Relaxed structures: TiSiC2

In TiSiC2, every Ti atom was replaced by Ge, Zr or Hf. Each began in the structure of TiSiC2, and the atoms and the lattice relaxed within its symmetry.

TiSiC2 (P63mc), relaxed in PBE (Quantum ESPRESSO):
{"group": "P6_3mc", "cell": {"a": 3.237, "c": 10.409}, "sites": [["C", "2a", 0, 0, 0.4889], ["C", "2b", "1/3", "2/3", 0.2566], ["Si", "2b", "1/3", "2/3", 0.4377], ["Ti", "2a", 0, 0, 0.1928]]}

GeSiC2 (P63mc), relaxed in PBE (Quantum ESPRESSO):
{"group": "P6_3mc", "cell": {"a": 3.17, "c": 10.412}, "sites": [["C", "2a", 0, 0, 0.4955], ["C", "2b", "1/3", "2/3", 0.2552], ["Ge", "2a", 0, 0, 0.188], ["Si", "2b", "1/3", "2/3", 0.4373]]}

GeSiC2 (P63mc), relaxed in PBEsol (VASP):
{"group": "P6_3mc", "cell": {"a": 3.149, "c": 10.343}, "sites": [["C", "2a", 0, 0, 0.4959], ["C", "2b", "1/3", "2/3", 0.2548], ["Ge", "2a", 0, 0, 0.188], ["Si", "2b", "1/3", "2/3", 0.4374]]}

ZrSiC2 (P63mc), relaxed in PBE (Quantum ESPRESSO):
{"group": "P6_3mc", "cell": {"a": 3.376, "c": 10.922}, "sites": [["C", "2a", 0, 0, 0.4831], ["C", "2b", "1/3", "2/3", 0.2649], ["Si", "2b", "1/3", "2/3", 0.4356], ["Zr", "2a", 0, 0, 0.1923]]}

HfSiC2 (P63mc), relaxed in PBE (Quantum ESPRESSO):
{"group": "P6_3mc", "cell": {"a": 3.379, "c": 10.833}, "sites": [["C", "2a", 0, 0, 0.4846], ["C", "2b", "1/3", "2/3", 0.2637], ["Hf", "2a", 0, 0, 0.1925], ["Si", "2b", "1/3", "2/3", 0.4352]]}

GeSiC2 (P63mc), held on the lattice of TiSiC2, relaxed in PBE (Quantum ESPRESSO):
{"group": "P6_3mc", "cell": {"a": 3.237, "c": 10.409}, "sites": [["C", "2a", 0, 0, 0.4951], ["C", "2b", "1/3", "2/3", 0.2546], ["Ge", "2a", 0, 0, 0.1887], ["Si", "2b", "1/3", "2/3", 0.4376]]}

GeSiC2 (P63mc), held on the lattice of TiSiC2, relaxed in PBEsol (VASP):
{"group": "P6_3mc", "cell": {"a": 3.221, "c": 10.289}, "sites": [["C", "2a", 0, 0, 0.4953], ["C", "2b", "1/3", "2/3", 0.2539], ["Ge", "2a", 0, 0, 0.1888], ["Si", "2b", "1/3", "2/3", 0.4379]]}
